CaAgRhH6 (F-43m)

The starting structure is a calculated one, made by putting other elements into a structure from the Materials Project or the Crystallography Open Database and relaxing it with the learned potential PET-OMat.

How was it computed?
We optimised the atoms and lattice with plane-wave r2SCAN in our DFT code, keeping the symmetry. We then ran the hybrid HSE06 (our DFT code) and PBEsol+SOC (VASP) on the result. For comparison we relaxed it with PBEsol (our DFT code).

Computing times, on virtual CPUs of a shared Intel Xeon server
Method | k-points | One run
r2SCAN (our DFT code) | 7×7×7 | 29 s on 1 CPU
PBEsol (our DFT code) | 7×7×7 | 52 s on 1 CPU
PBEsol+SOC (VASP) | 7×7×7 | not given
MS2 (GPAW) | 7×7×7 | not given
LMBJ (VASP) | 7×7×7 | not given
sX-LDA (VASP) | 4×4×4 | not given
HSE06 (our DFT code) | 4×4×4 | 77 s on 1 CPU
RPA@r2SCAN (VASP) | n/a | not given
HSE06+BSE (VASP) | 7×7×7 | not given
PBEsol+DMFT (w2dynamics) | 14×14×14 | not given
One run is the wall time to compute the 9-atom cell from scratch, at fixed geometry with those k-points, plus any analysis of its bands, orbitals and charges, which differs between methods. The time of a method with +BSE in its name includes its semilocal bands and screening, but not the run whose gap it borrows. The RPA's time for a cell covers about twenty starts of its program, on the primitive cell and several k-meshes, which count as one run. DMFT's k-points and times are for primitive cells, which can have fewer atoms, and one run covers its bands and all the iterations of its loop.

What does the calculation predict?
Property | Method and value
Band gap (eV) | r2SCAN gives 2.56, HSE06 gives 3.35, PBEsol gives 2.02, PBEsol+SOC gives 2.09
Formation energy (eV/atom) | r2SCAN gives −0.367, PBEsol gives −0.367
Volume per atom (Å³) | r2SCAN gives 9.58, PBEsol gives 9.15
Mean static permittivity | r2SCAN gives 10.7, PBEsol gives 10.9
Bulk modulus (GPa) | PBEsol gives 65
Harmonic-mean electron mass (m_e) | r2SCAN gives 0.563, PBEsol gives 0.549
Harmonic-mean hole mass (m_e) | PBEsol gives 1.05
Long-wavelength refractive index | r2SCAN gives 2.26, PBEsol gives 2.44
Shear modulus (GPa) | PBEsol gives 33
Debye temperature from elasticity (K) | PBEsol gives 399

In r2SCAN the gap is indirect; the valence edge is mainly H s and Ag d. LMBJ in the program VASP disagrees on the harmonic-mean hole mass, giving 1.41 m_e. Dynamical mean-field theory (PBEsol+DMFT in w2dynamics; U = 4.5 eV and J = 0.67 eV on Rh d) describes the paramagnet at 600 K. Such results depend on U and J, and a gap is typically 0.6 eV off. The paramagnet is an insulator, whose states are 6% Rh d just below the gap and 28% just above. It has a gap of about 2.1 eV and no large unscreened d moment. Excitons were added by the Bethe-Salpeter equation (HSE06+BSE, in VASP), on r2SCAN bands moved rigidly to the gap of HSE06. In tests, such excitons' binding energies lay 10 to 90% above those of published calculations. The ions are held still. In a polar crystal their screening weakens the real binding, at times severalfold if it is well under 1 eV. The equation's k-mesh and limited bands can put its refractive index 5% off, or 10% near the absorption edge. HSE06's gap is often 1 to 3 eV too narrow in a wide-gap crystal, and about 1 eV in a thin film, which puts the excitons too low by as much, and an index up to 15% too high. In HSE06+BSE, the lowest direct exciton's binding energy is 0.61 eV and the mean refractive index at 589 nm is 2.48. The binding energy counts from the smallest direct gap, and that exciton is dark or weak.

What is known of its stability?
At 0 K, r2SCAN finds no imaginary vibration at the zone centre, though PBEsol finds it unstable, with imaginary vibration at the zone centre (down to 133i cm⁻¹). The RPA's numerical error is about 5 meV per atom in a crystal with a clear gap and 15 in one without, or at times three times that, so it doesn't resolve smaller differences. In RPA@r2SCAN (VASP), at the r2SCAN geometry, this crystal's formation energy from the elements is −0.275 eV/atom.

Where are the atoms?
The crystal is cubic, F-43m (No. 216), with a = 7.012 Å. Its sites are H 24g (0.014, 1/4, 1/4); Ca 4a (0, 0, 0); Rh 4c (1/4, 1/4, 1/4); Ag 4b (0, 0, 1/2).